Relaxed structures: Nb3Si2

In Nb3Si2, one Nb atom in 18 (6-fold site) was replaced by Cr or Pb. All runs used one cell of 30 atoms, in which the atoms and the lattice relaxed.

Cr substituting for Nb (6-fold site) in Nb3Si2 (P4/mbm), 1 in 18, spin-polarized, relaxed in r2SCAN:
{"group": "Amm2", "cell": {"a": 10.462, "b": 9.542, "c": 9.492}, "sites": [["Cr", "2a", 0, 0, 0.6578], ["Nb", "2a", 0, 0, 0.3252], ["Nb", "4c", 0.3333, 0, 0.3299], ["Nb", "4c", 0.3334, 0, 0.673], ["Nb", "4d", 0, 0.1705, 0.0036], ["Nb", "4e", 0.5, 0.2498, 0.2501], ["Nb", "8f", 0.1653, 0.2497, 0.2514], ["Nb", "8f", 0.3327, 0.1718, 0.9995], ["Si", "2b", 0.5, 0, 0.1278], ["Si", "2b", 0.5, 0, 0.874], ["Si", "4c", 0.159, 0, 0.8674], ["Si", "4c", 0.1687, 0, 0.126], ["Si", "4e", 0.5, 0.1272, 0.5006], ["Si", "8f", 0.1648, 0.1262, 0.5026]]}

Cr substituting for Nb (6-fold site) in Nb3Si2 (P4/mbm), 1 in 18, spin-polarized, relaxed in PBEsol:
{"group": "Amm2", "cell": {"a": 10.338, "b": 9.503, "c": 9.441}, "sites": [["Cr", "2a", 0, 0, 0.6557], ["Nb", "2a", 0, 0, 0.3275], ["Nb", "4c", 0.3323, 0, 0.6723], ["Nb", "4c", 0.3328, 0, 0.3312], ["Nb", "4d", 0, 0.1708, 0.0035], ["Nb", "4e", 0.5, 0.2498, 0.2502], ["Nb", "8f", 0.1637, 0.2499, 0.2513], ["Nb", "8f", 0.3319, 0.1715, 0.9992], ["Si", "2b", 0.5, 0, 0.1283], ["Si", "2b", 0.5, 0, 0.8731], ["Si", "4c", 0.1572, 0, 0.8655], ["Si", "4c", 0.168, 0, 0.1269], ["Si", "4e", 0.5, 0.1279, 0.5009], ["Si", "8f", 0.1636, 0.1263, 0.503]]}

Pb substituting for Nb (6-fold site) in Nb3Si2 (P4/mbm), 1 in 18, relaxed in r2SCAN:
{"group": "Amm2", "cell": {"a": 10.66, "b": 9.493, "c": 9.622}, "sites": [["Nb", "2a", 0, 0, 0.3237], ["Nb", "4c", 0.3361, 0, 0.3276], ["Nb", "4c", 0.339, 0, 0.6702], ["Nb", "4d", 0, 0.1667, 0.0041], ["Nb", "4e", 0.5, 0.2492, 0.7497], ["Nb", "8f", 0.1685, 0.2466, 0.7467], ["Nb", "8f", 0.3374, 0.1709, 0.0031], ["Pb", "2a", 0, 0, 0.6823], ["Si", "2b", 0.5, 0, 0.1283], ["Si", "2b", 0.5, 0, 0.8742], ["Si", "4c", 0.1702, 0, 0.1302], ["Si", "4c", 0.178, 0, 0.8812], ["Si", "4e", 0.5, 0.1272, 0.4979], ["Si", "8f", 0.1716, 0.1301, 0.4927]]}

Pb substituting for Nb (6-fold site) in Nb3Si2 (P4/mbm), 1 in 18, relaxed in PBEsol:
{"group": "Amm2", "cell": {"a": 10.567, "b": 9.451, "c": 9.581}, "sites": [["Nb", "2a", 0, 0, 0.3243], ["Nb", "4c", 0.3359, 0, 0.328], ["Nb", "4c", 0.339, 0, 0.6697], ["Nb", "4d", 0, 0.1667, 0.0041], ["Nb", "4e", 0.5, 0.2491, 0.7497], ["Nb", "8f", 0.1688, 0.2466, 0.7468], ["Nb", "8f", 0.3373, 0.1705, 0.0032], ["Pb", "2a", 0, 0, 0.6816], ["Si", "2b", 0.5, 0, 0.129], ["Si", "2b", 0.5, 0, 0.8736], ["Si", "4c", 0.17, 0, 0.1306], ["Si", "4c", 0.178, 0, 0.8804], ["Si", "4e", 0.5, 0.1278, 0.4979], ["Si", "8f", 0.1715, 0.1308, 0.4926]]}
